Relaxed structures: Ta2Co2Al

Films of Ta2Co2Al with (100) faces were cut to different thicknesses. Each has the bulk's composition, and bare surfaces. Indices refer to the conventional cell of the ordered crystal (P4/mbm). The in-plane lattice was held at the bulk's, and all atoms relaxed.

The (100) surface of Ta2Co2Al (P4/mbm), 6.8 Å film, relaxed in r2SCAN (VASP):
10
Lattice="6.8172 0 0 0 3.0622 0 0 0 18.7189" pbc="T T F"
Ta 4.517 0 6.679
Co 2.584 1.531 6.747
Al 0.033 1.531 7.644
Co 4.27 1.531 8.509
Ta 2.23 0 8.83
Ta 5.639 0 9.889
Co 0.861 1.531 10.21
Al 3.442 1.531 11.075
Ta 1.108 0 12.04
Co 5.993 1.531 11.972

The (100) surface of Ta2Co2Al (P4/mbm), 6.8 Å film, relaxed in PBEsol (VASP):
10
Lattice="6.7856 0 0 0 3.0544 0 0 0 18.7189" pbc="T T F"
Ta 4.486 0 6.69
Co 2.566 1.527 6.767
Al 0.037 1.527 7.649
Co 4.255 1.527 8.509
Ta 2.227 0 8.829
Ta 5.62 0 9.89
Co 0.862 1.527 10.21
Al 3.43 1.527 11.07
Ta 1.094 0 12.029
Co 5.959 1.527 11.951

The (100) surface of Ta2Co2Al (P4/mbm), 10.2 Å film, relaxed in r2SCAN (VASP):
15
Lattice="6.8172 0 0 0 3.0622 0 0 0 22.1118" pbc="T T F"
Ta 4.504 0 6.681
Co 2.571 1.531 6.739
Al 0.015 1.531 7.605
Co 4.246 1.531 8.523
Ta 2.179 0 8.792
Ta 5.683 0 9.851
Co 0.878 1.531 10.196
Al 3.409 1.531 11.056
Co 5.939 1.531 11.916
Ta 1.134 0 12.26
Ta 4.638 0 13.32
Co 2.571 1.531 13.589
Al 6.802 1.531 14.507
Ta 2.313 0 15.431
Co 4.246 1.531 15.373

The (100) surface of Ta2Co2Al (P4/mbm), 10.2 Å film, relaxed in PBEsol (VASP):
15
Lattice="6.7856 0 0 0 3.0544 0 0 0 22.1118" pbc="T T F"
Ta 4.467 0 6.7
Co 2.547 1.527 6.769
Al 0.011 1.527 7.615
Co 4.224 1.527 8.531
Ta 2.17 0 8.805
Ta 5.658 0 9.858
Co 0.872 1.527 10.204
Al 3.393 1.527 11.056
Co 5.914 1.527 11.908
Ta 1.127 0 12.254
Ta 4.616 0 13.307
Co 2.562 1.527 13.58
Al 6.775 1.527 14.497
Co 4.238 1.527 15.343
Ta 2.319 0 15.412

The (100) surface of Ta2Co2Al (P4/mbm), 13.6 Å film, relaxed in r2SCAN (VASP):
20
Lattice="6.8172 0 0 0 3.0622 0 0 0 25.5047" pbc="T T F"
Ta 4.517 0 6.665
Co 2.587 1.531 6.718
Al 0.021 1.531 7.595
Co 4.259 1.531 8.508
Ta 2.19 0 8.78
Ta 5.683 0 9.849
Co 0.885 1.531 10.178
Al 3.412 1.531 11.032
Co 5.945 1.531 11.914
Ta 1.178 0 12.222
Ta 4.587 0 13.282
Co 2.537 1.531 13.59
Al 0.004 1.531 14.472
Co 4.293 1.531 15.327
Ta 2.275 0 15.655
Ta 5.599 0 16.725
Co 0.85 1.531 16.997
Al 3.429 1.531 17.909
Ta 1.108 0 18.839
Co 5.995 1.531 18.786

The (100) surface of Ta2Co2Al (P4/mbm), 13.6 Å film, relaxed in PBEsol (VASP):
20
Lattice="6.7856 0 0 0 3.0544 0 0 0 25.5047" pbc="T T F"
Ta 4.481 0 6.701
Co 2.564 1.527 6.765
Al 0.019 1.527 7.612
Co 4.239 1.527 8.533
Ta 2.18 0 8.801
Ta 5.667 0 9.865
Co 0.882 1.527 10.196
Al 3.402 1.527 11.042
Co 5.924 1.527 11.915
Ta 1.177 0 12.227
Ta 4.57 0 13.278
Co 2.532 1.527 13.589
Al 0.009 1.527 14.462
Co 4.275 1.527 15.308
Ta 2.274 0 15.64
Ta 5.572 0 16.704
Co 0.847 1.527 16.972
Al 3.412 1.527 17.893
Co 5.956 1.527 18.74
Ta 1.088 0 18.803
